Computed properties of Ca3NCl3 (Pm-3m)

Ca3NCl3 was built from Mg3NCl3 (Pm-3m; itself made from Mg3NF3 by substitution) by replacing Mg by Ca.

Method
Structure relaxed by PBEsol in the program GPAW. Also run on that structure: the hybrid HSE06@PBE (GPAW). Relaxed separately: the machine-learned potential MACE-MPA-0.

Computing times, on virtual CPUs of a shared server
Method | k-points | One run
PBEsol (GPAW) | 7×7×7 | 5.1 min on 2 CPUs
HSE06@PBE (GPAW) | 4×4×4 | 4.3 min on 4 CPUs
MACE-MPA-0 | n/a | under 1 s on 1 CPU
One run is the wall time to compute the 7-atom cell from scratch, at fixed geometry with those k-points, plus any analysis of its bands, orbitals and charges, which differs between methods.

A machine-learned potential finds that this structure, once disturbed, distorts and gains at least 33 meV per atom.

Structure
The crystal is cubic (Pm-3m). Its primitive cell in POSCAR format:
Ca3NCl3
1.0
5.332 0 0
0 5.332 0
0 0 5.332
N Ca Cl
1 3 3
Direct
0.5 0.5 0.5
0.5 0 0.5
0.5 0.5 0
0 0.5 0.5
0 0.5 0
0 0 0.5
0.5 0 0

Ca has 4 Cl at 2.67 and 2 N at 2.67 Å.

Properties
Property | Method and value
Band gap (eV) | PBEsol gives 1.41, HSE06@PBE gives 2.78
Formation energy (eV/atom) | PBEsol gives −1.856, MACE-MPA-0 gives −1.873
Volume per atom (Å³) | PBEsol gives 21.66, MACE-MPA-0 gives 21.72
Bulk modulus (GPa) | MACE-MPA-0 gives 60
Harmonic-mean electron mass (m_e) | PBEsol gives 0.459
Harmonic-mean hole mass (m_e) | PBEsol gives 0.57

In PBEsol the gap is direct; the valence edge is mainly N p; the conduction edge is mainly Ca d.

Stability
At 0 K, MACE-MPA-0 finds it unstable, with imaginary vibration at the zone centre (down to 152i cm⁻¹).